Relaxed structures: InAlPAs

One point defect at a time was put into InAlPAs: As vacancy (next to 3 Al and 1 In); As interstitial. The perfect cell has 32 atoms. Its lattice was held, and the atoms relaxed.

InAlPAs (R3m), relaxed in r2SCAN:
{"group": "R3m", "cell": {"a": 4.091, "c": 40.223}, "sites": [["Al", "3a", 0, 0, 0.0035], ["Al", "3a", 0, 0, 0.7466], ["As", "3a", 0, 0, 0.4327], ["As", "3a", 0, 0, 0.9428], ["In", "3a", 0, 0, 0.2508], ["In", "3a", 0, 0, 0.4984], ["P", "3a", 0, 0, 0.1876], ["P", "3a", 0, 0, 0.6875]]}

InAlPAs (R3m), relaxed in PBE:
{"group": "R3m", "cell": {"a": 4.127, "c": 40.566}, "sites": [["Al", "3a", 0, 0, 0.0037], ["Al", "3a", 0, 0, 0.7465], ["As", "3a", 0, 0, 0.4326], ["As", "3a", 0, 0, 0.9429], ["In", "3a", 0, 0, 0.2508], ["In", "3a", 0, 0, 0.4985], ["P", "3a", 0, 0, 0.1876], ["P", "3a", 0, 0, 0.6875]]}

A neutral As vacancy (next to 3 Al and 1 In) in InAlPAs (R3m), 32-atom cell, spin-polarized, relaxed in r2SCAN:
{"group": "R3m", "cell": {"a": 8.182, "c": 40.223}, "sites": [["Al", "3a", 0, 0, 0.0032], ["Al", "3a", 0, 0, 0.7468], ["Al", "9b", 0.0167, 0.5084, 0.7483], ["Al", "9b", 0.167, 0.3341, 0.3373], ["As", "3a", 0, 0, 0.9412], ["As", "9b", 0.0044, 0.5022, 0.4351], ["As", "9b", 0.1672, 0.3345, 0.2766], ["In", "3a", 0, 0, 0.2514], ["In", "3a", 0, 0, 0.4805], ["In", "9b", 0.005, 0.5025, 0.2492], ["In", "9b", 0.0066, 0.5033, 0.5017], ["P", "3a", 0, 0, 0.1883], ["P", "3a", 0, 0, 0.6881], ["P", "9b", 0.022, 0.511, 0.1854], ["P", "9b", 0.1678, 0.3356, 0.0224]]}

A neutral As vacancy (next to 3 Al and 1 In) in InAlPAs (R3m), 32-atom cell, spin-polarized, relaxed in PBE:
{"group": "R3m", "cell": {"a": 8.254, "c": 40.566}, "sites": [["Al", "3a", 0, 0, 0.2465], ["Al", "3a", 0, 0, 0.5033], ["Al", "9b", 0.0187, 0.5093, 0.2479], ["Al", "9b", 0.167, 0.334, 0.8374], ["As", "3a", 0, 0, 0.4414], ["As", "9b", 0.0047, 0.5023, 0.9351], ["As", "9b", 0.1673, 0.3345, 0.7767], ["In", "3a", 0, 0, 0.7514], ["In", "3a", 0, 0, 0.9803], ["In", "9b", 0.0047, 0.5023, 0.7492], ["In", "9b", 0.0071, 0.5036, 0.002], ["P", "3a", 0, 0, 0.1879], ["P", "3a", 0, 0, 0.6883], ["P", "9b", 0.0226, 0.5113, 0.6855], ["P", "9b", 0.1677, 0.3354, 0.5222]]}

A neutral As interstitial in InAlPAs (R3m), 32-atom cell, spin-polarized, relaxed in r2SCAN:
33
Lattice="8.182 0 0 4.091 7.0858 0 -4.091 -2.3619 13.4076" pbc="T T T"
Al 10.213 3.608 0.122
As 5.24 5.78 0.096
Al 8.02 7.016 0.144
Al 6.213 3.393 0.174
P 6.023 1.098 0.875
P 2.029 1.356 0.86
P 8.22 4.671 0.872
P 4.118 4.104 1.093
Al 1.982 1.205 3.229
Al 6.119 1.155 3.248
Al 8.184 4.705 3.233
Al 4.085 4.648 3.355
As 8.133 2.362 4.035
As 6.123 5.91 3.967
As 10.226 5.882 4.013
As 4.056 2.294 4.058
In 6.13 -1.159 6.647
In 2.024 -1.118 6.613
In 4.043 2.443 6.651
In 8.13 2.399 6.674
P 4.087 0.079 7.437
P 6.091 3.618 7.542
P -0.021 0.033 7.559
P 1.988 3.579 7.581
In 4.11 0.314 9.915
In -0.021 0.035 10.1
In 1.893 3.618 10.137
In 6.071 3.714 10.079
As 8.085 5.071 10.904
As 2.02 1.224 11.113
As 6.175 1.349 11.088
As 3.972 4.762 11.126
Al 3.972 -1.754 13.313

A neutral As interstitial in InAlPAs (R3m), 32-atom cell, spin-polarized, relaxed in PBE:
33
Lattice="8.2538 0 0 4.1269 7.148 0 -4.1269 -2.3827 13.5221" pbc="T T T"
As 5.317 5.845 0.026
Al 10.311 3.632 0.132
Al 6.278 3.373 0.197
Al 8.06 7.047 0.157
P 6.057 1.077 0.892
P 2.045 1.365 0.874
P 8.286 4.691 0.88
P 4.186 4.163 1.076
Al 2.002 1.223 3.256
Al 6.168 1.167 3.274
Al 8.259 4.746 3.255
Al 4.131 4.709 3.361
As 10.318 5.936 4.041
As 6.186 5.971 3.997
As 4.092 2.335 4.076
As 8.202 2.383 4.068
In 6.184 -1.168 6.706
In 2.04 -1.126 6.673
In 8.198 2.421 6.736
In 4.079 2.475 6.701
P 4.122 0.089 7.493
P -0.022 0.034 7.628
P 2.002 3.612 7.644
P 6.144 3.654 7.612
In 4.138 0.318 9.995
In -0.02 0.034 10.193
In 1.903 3.654 10.221
In 6.123 3.74 10.173
As 8.148 5.123 11.018
As 2.035 1.237 11.23
As 6.224 1.351 11.188
As 4.003 4.799 11.231
Al 4.004 -1.751 13.455
